Relaxed structures: La2OsRhSi4

In La2OsRhSi4, every Rh atom was replaced by Co, Cu or Ir. Each began in the structure of La2OsRhSi4, and the atoms and the lattice relaxed within its symmetry.

La2OsRhSi4 (Amm2), relaxed in PBEsol (GPAW):
{"group": "Amm2", "cell": {"a": 4.112, "b": 4.232, "c": 17.155}, "sites": [["La", "2a", 0, 0, 0.0012], ["La", "2b", 0.5, 0, 0.2071], ["Os", "2a", 0, 0, 0.3534], ["Rh", "2b", 0.5, 0, 0.8548], ["Si", "2a", 0, 0, 0.6402], ["Si", "2a", 0, 0, 0.7861], ["Si", "2b", 0.5, 0, 0.4222], ["Si", "2b", 0.5, 0, 0.5674]]}

La2OsRhSi4 (Amm2), relaxed in OFR2 (VASP):
{"group": "Amm2", "cell": {"a": 4.119, "b": 4.247, "c": 17.182}, "sites": [["La", "2a", 0, 0, 0.0009], ["La", "2b", 0.5, 0, 0.2073], ["Os", "2a", 0, 0, 0.3535], ["Rh", "2b", 0.5, 0, 0.8547], ["Si", "2a", 0, 0, 0.6401], ["Si", "2a", 0, 0, 0.7869], ["Si", "2b", 0.5, 0, 0.4216], ["Si", "2b", 0.5, 0, 0.5675]]}

La2OsCuSi4 (Amm2), relaxed in r2SCAN (VASP):
{"group": "Amm2", "cell": {"a": 4.131, "b": 4.239, "c": 17.289}, "sites": [["Cu", "2b", 0.5, 0, 0.854], ["La", "2a", 0, 0, 0.0017], ["La", "2b", 0.5, 0, 0.2071], ["Os", "2a", 0, 0, 0.3543], ["Si", "2a", 0, 0, 0.6403], ["Si", "2a", 0, 0, 0.7854], ["Si", "2b", 0.5, 0, 0.4223], ["Si", "2b", 0.5, 0, 0.5674]]}

La2OsIrSi4 (Amm2), relaxed in r2SCAN (VASP):
{"group": "Amm2", "cell": {"a": 4.141, "b": 4.281, "c": 17.243}, "sites": [["Ir", "2b", 0.5, 0, 0.8546], ["La", "2a", 0, 0, 0.0007], ["La", "2b", 0.5, 0, 0.2075], ["Os", "2a", 0, 0, 0.3536], ["Si", "2a", 0, 0, 0.6399], ["Si", "2a", 0, 0, 0.7871], ["Si", "2b", 0.5, 0, 0.4212], ["Si", "2b", 0.5, 0, 0.5678]]}

La2OsIrSi4 (Amm2), relaxed in OFR2 (VASP):
{"group": "Amm2", "cell": {"a": 4.129, "b": 4.252, "c": 17.153}, "sites": [["Ir", "2b", 0.5, 0, 0.8546], ["La", "2a", 0, 0, 0.0007], ["La", "2b", 0.5, 0, 0.2076], ["Os", "2a", 0, 0, 0.3536], ["Si", "2a", 0, 0, 0.64], ["Si", "2a", 0, 0, 0.7863], ["Si", "2b", 0.5, 0, 0.4219], ["Si", "2b", 0.5, 0, 0.5678]]}
